Relaxed structures: Hf2TaC3

Films of Hf2TaC3 with (100) faces were cut to different thicknesses. Each has the bulk's composition, and bare surfaces. The in-plane lattice was held at the bulk's, and all atoms relaxed.

The (100) surface of Hf2TaC3 (C2/m), 6.8 Å film, relaxed in PBEsol (GPAW):
12
Lattice="3.2169 0 0 0 6.4475 0 0 0 17.6048" pbc="T T F"
C 0 1.681 6.476
C 0 4.785 6.476
Hf 1.608 0.009 6.588
Ta 1.608 3.233 6.688
C 1.608 0.009 8.816
Hf 0 1.621 8.802
C 1.608 3.233 8.789
Hf 0 4.845 8.802
Ta 1.608 0.009 10.917
Hf 1.608 3.233 11.017
C 0 1.561 11.129
C 0 4.905 11.129

The (100) surface of Hf2TaC3 (C2/m), 13.6 Å film, relaxed in PBEsol (GPAW):
24
Lattice="3.2169 0 0 0 6.4475 0 0 0 24.4185" pbc="T T F"
C 0 1.68 6.489
C 0 4.786 6.493
Hf 1.608 0.007 6.579
Ta 1.608 3.234 6.676
C 1.608 3.231 8.729
C 1.608 0.008 8.783
Hf 0 1.598 8.838
Hf 0 4.864 8.852
Ta 1.608 0.006 11.101
C 0 1.582 11.075
Hf 1.608 3.237 11.084
C 0 4.881 11.105
Hf 0 1.626 13.335
C 1.608 3.282 13.343
Ta 0 4.858 13.318
C 1.608 6.43 13.314
Hf 1.608 0 15.567
Hf 1.608 3.265 15.58
C 0 4.855 15.635
C 0 1.633 15.689
Ta 0 1.63 17.743
Hf 0 4.857 17.839
C 1.608 0.078 17.926
C 1.608 3.184 17.93

The (100) surface of Hf2TaC3 (C2/m), 20.4 Å film, relaxed in PBEsol (GPAW):
36
Lattice="3.2169 0 0 0 6.4475 0 0 0 31.2322" pbc="T T F"
C 0 1.681 6.469
C 0 4.786 6.473
Hf 1.608 0.008 6.568
Ta 1.608 3.235 6.664
C 1.608 3.232 8.727
C 1.608 0.009 8.781
Hf 0 1.602 8.818
Hf 0 4.863 8.83
Ta 1.608 0.009 11.069
C 0 1.58 11.074
Hf 1.608 3.237 11.063
C 0 4.886 11.104
Hf 0 1.624 13.336
C 1.608 3.287 13.336
Ta 0 4.856 13.323
C 1.608 6.422 13.311
Hf 1.608 0.019 15.616
Hf 1.608 3.243 15.616
C 0 4.855 15.576
C 0 1.63 15.657
C 1.608 0.063 17.921
Ta 0 1.629 17.91
C 1.608 3.198 17.896
Hf 0 4.861 17.897
C 0 1.6 20.128
Ta 1.608 0.029 20.163
Hf 1.608 3.248 20.169
C 0 4.905 20.158
Hf 0 1.622 22.402
Hf 0 4.883 22.414
C 1.608 0.029 22.452
C 1.608 3.253 22.506
Ta 1.608 3.25 24.568
Hf 1.608 0.03 24.664
C 0 1.699 24.759
C 0 4.805 24.763
